Crystal record: WMoIrRh (Pmmm)

WMoIrRh was derived from WMoIrPt (Pmmm) by replacing Pt by Rh.

Our DFT code relaxed the cell in r2SCAN, with our DFT code's soft PAW datasets, plane waves to 500 eV, Gaussian smearing of 0.1 eV. A copy was also relaxed with PBEsol (our DFT code).

Computing times, on virtual CPUs of a shared AMD EPYC server
Method | k-points | One run
r2SCAN (our DFT code) | 10×10×10 | 43 s on 1 CPU
PBEsol (our DFT code) | 10×10×10 | 25 s on 1 CPU
r2SCAN+SOC (our DFT code) | 10×10×10 | 1.7 min on 1 CPU
TM (VASP) | 10×10×10 | not given
HSE06 (our DFT code) | 8×8×8 | 40 s on 4 CPUs
HISS (our DFT code) | 8×8×8 | 40 s on 4 CPUs
One run is the wall time to compute the 4-atom cell from scratch, at fixed geometry with those k-points, plus any analysis of its bands, orbitals and charges, which differs between methods.

The plasma energy is the unscreened one, from the bands' slopes on the Fermi surface, which was sampled on a fine grid of its own, and not on the k-mesh. It is not the plasmon's energy, which is shifted by transitions between bands. Among metals that have been measured, Drude fits to optical data mostly come within 10% of such values for simple and noble metals. They are up to about 40% lower for transition metals and their compounds, and lower still for strongly correlated ones. The mean over directions is a root mean square. Spin-orbit coupling can matter with Ir and W: in tests on metals with 5d elements, it lowered the plasma energy by 5% typically and 17% at most. The resistivity is only the part that phonons cause in a perfect, ordered crystal, by the Boltzmann equation with harmonic phonons and no thermal expansion. In tests, half of 74 compounds measured 1.1 to 2 times r2SCAN's value, or 1.2 to 2.1 times PBEsol's, in part from their defects. A quarter measured more, carbides often several times as much, and a few about a third less than was computed. Spin-orbit coupling is left out, and can matter with Ir or W: in tests with Ta, W, Re, Ir and Pt, leaving it out put the resistivity 4 to 36% low. The mean over directions is the inverse of the mean conductivity, and is near a polycrystal's value.

Property | r2SCAN | PBEsol
Formation energy (eV/atom) | −0.248 | −0.261
Volume per atom (Å³) | 14.68 | 14.49
Resistivity from phonons at 300 K (mean over directions), in μΩ cm | 7.5 | 7.0
Drude plasma energy (mean over directions), in eV | 7.12 | 7.17

It has no band gap in r2SCAN. It has none in HSE06 or HISS either.

At 0 K, r2SCAN finds no imaginary vibration in a supercell of 192 atoms.

Orthorhombic, Pmmm (No. 47), with a = 3.877 Å, b = 3.888 Å, c = 3.897 Å
Mo 1f (1/2, 1/2, 0)
W 1a (0, 0, 0)
Ir 1d (1/2, 0, 1/2)
Rh 1g (0, 1/2, 1/2)